Monoclinic CrPd2Au6 from first principles

The starting structure is a calculated one from the Alexandria database (agm005675392).

How was it computed?
The geometry is from r2SCAN (our DFT code, 500 eV cutoff) under symmetry constraints. Values from PBEsol (our DFT code) and the machine-learned potential PET-OMat-S follow a separate relaxation.

Computing times, on virtual CPUs of a shared AMD EPYC server
Method | k-points | One run
r2SCAN (our DFT code) | 9×9×6 | 2.9 min on 2 CPUs
r2SCAN (VASP) | 9×9×6 | not given
PBEsol (our DFT code) | 9×9×6 | 1.9 min on 2 CPUs
r2SCAN (our DFT code, second run) | 9×9×6 | 1.7 min on 2 CPUs
TM (VASP) | 9×9×6 | not given
PET-OMat-S | n/a | under 1 s on 1 CPU
PBEsol+DMFT (w2dynamics) | 10×10×6 | not given
One run is the wall time to compute the 9-atom cell from scratch, at fixed geometry with those k-points, plus any analysis of its bands, orbitals and charges, which differs between methods. DMFT's k-points and times are for primitive cells, which can have fewer atoms, and one run covers its bands and all the iterations of its loop.

r2SCAN tends to overstate a metal's moments. The density of states is a broadened average over interpolated bands, and can be 20% or more from the value at the Fermi level itself. Bulk CrPd2Au6 was computed with parallel spins. At its relaxed geometry under PBEsol, the lower of two antiparallel starts ends about 25 meV per magnetic atom lower, so the moment, gap and stability given are not the ground state's.

Where are the atoms?
data_CrPd2Au6
_symmetry_space_group_name_H-M 'C2/m'
_symmetry_Int_Tables_number 12
_cell_length_a 12.15
_cell_length_b 4.03
_cell_length_c 6.448
_cell_angle_alpha 90
_cell_angle_beta 108.23
_cell_angle_gamma 90
loop_
_atom_site_label
_atom_site_fract_x
_atom_site_fract_y
_atom_site_fract_z
Cr1 0 0 0
Pd1 0.5545 0 0.3313
Au1 0.1081 0 0.6689
Au2 0.2204 0 0.3326
Au3 0.661 0 0.0018

What does the calculation predict?
Formation energy (eV/atom): r2SCAN gives −0.112, PBEsol gives −0.037, PET-OMat-S gives −0.066
Spin moment per atom (μB): r2SCAN gives 0.47, PBEsol gives 0.42
Volume per atom (Å³): r2SCAN gives 16.66, PBEsol gives 16.11, PET-OMat-S gives 16.99
Bulk modulus (GPa): PBEsol gives 175, PET-OMat-S gives 117
Density of states at E_F (states/eV per atom): r2SCAN gives 0.39, PBEsol gives 0.49
Shear modulus (GPa): PBEsol gives 44, PET-OMat-S gives 31

It has no band gap in r2SCAN. Dynamical mean-field theory (PBEsol+DMFT in w2dynamics; U = 4.5 eV and J = 0.7 eV on Cr d; U = 5.1 eV and J = 0.7 eV on Pd d) describes the paramagnet at 600 K. Such results depend on U and J. The paramagnet is a metal whose carriers scatter off the localised d electrons of Cr, so no mass enhancement is given. It has unscreened d moments of up to 4.4 μB.

What is known of its stability?
At 0 K, PBEsol finds no imaginary vibration at the zone centre.